Computed properties of BaSrZn2Cl8 (I-4)

This crystal was derived from SrZnCl4 (I41/a) by replacing 50% of the Sr by Ca in an ordered pattern, then replacing Ca by Ba.

We optimised the atoms and lattice with plane-wave r2SCAN in VASP, keeping the symmetry. We then ran the hybrid HSE06 (VASP) on the result. For comparison we relaxed it with PBEsol (VASP).

Computing times, on virtual CPUs of a shared Intel Xeon server
Method | k-points | One run
r2SCAN (VASP) | 4×4×4 | not given
PBEsol (VASP) | 4×4×4 | not given
GLLB-SC (GPAW) | 4×4×4 | 3.3 min on 4 CPUs
DD-r2SCANH (VASP) | 2×2×2 | not given
HSE06 (VASP) | 2×2×2 | not given
HSE06+BSE (VASP) | 4×4×4 | not given
One run is the wall time to compute the 12-atom cell from scratch, at fixed geometry with those k-points, plus any analysis of its bands, orbitals and charges, which differs between methods. One run of DD-r2SCANH (VASP) leaves out the run for its permittivity. The time of a method with +BSE in its name includes its semilocal bands and screening, but not the run whose gap it borrows.

Optical values are for the mean permittivity over polarisations, from direct transitions, broadened by 0.1 eV or more, and lack excitons, local fields and phonons. They have a k-mesh of their own (6×6×6), which can leave them a few per cent off. For HSE06 they come from the transitions of r2SCAN, all moved by the difference between the direct gaps, which can jump by a few tenths of an eV where that gap changes its k-point or its bands. The onset of absorption is not the band gap. In tests on known crystals, it was typically 23% too low in PBEsol and 8% too low in r2SCAN, but 9% too high with the hybrid HSE06. In tests on transparent crystals, the index at 589 nm was typically 11% too high in PBEsol and 6% too high in r2SCAN, and 3 or 4% off with the hybrid HSE06.

Property | Method and value
Band gap (eV) | r2SCAN gives 5.22, HSE06 gives 6.03, PBEsol gives 4.44
Formation energy (eV/atom) | r2SCAN gives −2.126, PBEsol gives −1.876
Volume per atom (Å³) | r2SCAN gives 26.69, PBEsol gives 25.85
Onset of strong absorption (10 per μm), in eV | r2SCAN gives 5.77, HSE06 gives 6.55, PBEsol gives 5.04
Reflectance at 589 nm (%) | r2SCAN gives 8.3, HSE06 gives 7.5, PBEsol gives 10.1
Refractive index at 589 nm | r2SCAN gives 1.81, HSE06 gives 1.76, PBEsol gives 1.93

In r2SCAN the gap is direct; the valence edge is mainly Cl p; the conduction edge is mainly Zn s and Cl s. The hybrid DD-r2SCANH in the program VASP disagrees on the band gap, giving 7.66 eV. Excitons were added by the Bethe-Salpeter equation (HSE06+BSE, in VASP), on PBEsol bands moved rigidly to the gap of HSE06. In tests, such excitons' binding energies lay up to 35% above those of published calculations. The ions are held still. In a polar crystal their screening weakens the real binding, at times severalfold if it is well under 1 eV. The equation's k-mesh and limited bands can put its refractive index 5% off, or 10% near the absorption edge. HSE06's gap is often 1 to 3 eV too narrow in a wide-gap crystal, and about 1 eV in a thin film, which puts the excitons too low by as much, and an index up to 15% too high. In HSE06+BSE, the lowest direct exciton's binding energy is 0.72 eV, the lowest bright exciton's energy is 5.32 eV, the onset of strong absorption is 5.15 eV and the mean refractive index at 589 nm is 1.87. The binding energy counts from the smallest direct gap, and that exciton is bright.

At 0 K, the machine-learned potential PET-OMat-S finds no imaginary vibration in a supercell of 48 atoms.

data_BaSrZn2Cl8
_symmetry_space_group_name_H-M 'I-4'
_symmetry_Int_Tables_number 82
_cell_length_a 6.587
_cell_length_b 6.587
_cell_length_c 14.759
_cell_angle_alpha 90
_cell_angle_beta 90
_cell_angle_gamma 90
loop_
_atom_site_label
_atom_site_fract_x
_atom_site_fract_y
_atom_site_fract_z
Cl1 0.2557 0.1564 0.4222
Cl2 0.1444 0.2474 0.1658
Zn1 0 0.5 0.25
Zn2 0 0 0.5
Ba1 0.5 0 0.25
Sr1 0 0 0